Computed properties of Hf2WN (Immm)

This crystal was modelled from Hf2TiN (Immm) by replacing Ti by Zr, then replacing Zr by W.

Method
Our DFT code relaxed the cell in r2SCAN, with our DFT code's soft PAW datasets, plane waves to 500 eV, Gaussian smearing of 0.1 eV. A copy was also relaxed with the hybrid HSE06 (our DFT code), PBEsol (our DFT code) and the machine-learned potential SevenNet-l3i5.

Computing times, on virtual CPUs of a shared AMD EPYC server
Method | k-points | One run
r2SCAN (our DFT code) | 12×12×12 | 67 s on 1 CPU
r2SCAN (VASP) | 12×12×12 | not given
PBEsol (our DFT code) | 12×12×12 | 56 s on 1 CPU
r2SCAN+SOC (our DFT code) | 12×12×12 | 1.8 min on 2 CPUs
HSE06 (our DFT code) | 10×10×10 | 35 s on 8 CPUs
SevenNet-l3i5 | n/a | under 1 s on 1 CPU
One run is the wall time to compute the 4-atom cell from scratch, at fixed geometry with those k-points, plus any analysis of its bands, orbitals and charges, which differs between methods.

A machine-learned potential finds that this structure, once disturbed, distorts and gains at least 12 meV per atom. The Fermi velocity is from interpolated bands, which at times puts it 10 to 20% too low. HSE06 tends to make a metal's bands too wide and its moments too large, so a GGA is often nearer to measurement. The density of states is a broadened average over interpolated bands, and can be 20% or more from the value at the Fermi level itself.

Structure
The crystal is orthorhombic (Immm). Its primitive cell in extended XYZ format, in Å:
4
Lattice="-3.2769 0 0 0 3.9821 0 1.6384 -1.9911 -4.9121" pbc="T T T"
N 0 1.991 0
W 0 0 0
Hf -1.638 1.991 -1.561
Hf 0 0 -3.351

Properties
Property | Method and value
Formation energy (eV/atom) | r2SCAN gives −0.623, HSE06 gives −0.558, PBEsol gives −0.661, SevenNet-l3i5 gives −0.661
Volume per atom (Å³) | r2SCAN gives 16.02, HSE06 gives 16.03, PBEsol gives 15.67, SevenNet-l3i5 gives 15.82
Bulk modulus (GPa) | PBEsol gives 198, SevenNet-l3i5 gives 171
Density of states at E_F (states/eV per atom) | r2SCAN gives 0.55, HSE06 gives 0.45, PBEsol gives 0.57
Highest phonon at Γ (cm⁻¹) | r2SCAN gives 726, HSE06 gives 753, PBEsol gives 740, SevenNet-l3i5 gives 519
Mean Fermi velocity (10⁵ m/s) | r2SCAN gives 3.3, HSE06 gives 3.8, PBEsol gives 3.3

It has no band gap in r2SCAN, and the states at the Fermi level are mainly Hf d and W d. It has none in HSE06 either. Local-orbital LDA in the program SIESTA disagrees on the formation energy, giving −0.913 eV/atom.

Stability
At 0 K, r2SCAN finds no imaginary vibration at the zone centre, though HSE06 finds it unstable against strain.